Relaxed structures: ZnSe

In ZnSe, a fraction x of the Zn atoms was replaced by Cd. Every composition used one cell of 8 atoms with 4 of these sites, and the atoms and the lattice relaxed.

ZnSe (P4/nmm), relaxed in PBE+D3(BJ):
{"group": "P4/nmm", "origin": 2, "cell": {"a": 4.068, "c": 5.21}, "sites": [["Se", "2c", 0.25, 0.25, 0.2842], ["Zn", "2a", 0.25, 0.75, 0]]}

Zn3CdSe4 (I-42m), relaxed in PBE+D3(BJ):
{"group": "I-42m", "cell": {"a": 5.974, "c": 9.966}, "sites": [["Cd", "2a", 0, 0, 0], ["Se", "8i", 0.2363, 0.2363, 0.6474], ["Zn", "2b", 0, 0, 0.5], ["Zn", "4c", 0, 0.5, 0]]}

ZnCdSe2 (P-4m2), relaxed in PBE+D3(BJ):
{"group": "P-4m2", "cell": {"a": 4.373, "c": 4.82}, "sites": [["Cd", "1a", 0, 0, 0], ["Se", "2g", 0, 0.5, 0.6946], ["Zn", "1b", 0.5, 0.5, 0]]}

ZnCd3Se4 (I-42m), relaxed in PBE+D3(BJ):
{"group": "I-42m", "cell": {"a": 6.397, "c": 9.164}, "sites": [["Cd", "2b", 0, 0, 0.5], ["Cd", "4c", 0, 0.5, 0], ["Se", "8i", 0.2344, 0.2344, 0.8434], ["Zn", "2a", 0, 0, 0]]}

CdSe (P4/nmm), relaxed in PBE+D3(BJ):
{"group": "P4/nmm", "origin": 2, "cell": {"a": 4.64, "c": 4.504}, "sites": [["Cd", "2a", 0.25, 0.75, 0], ["Se", "2c", 0.25, 0.25, 0.3193]]}
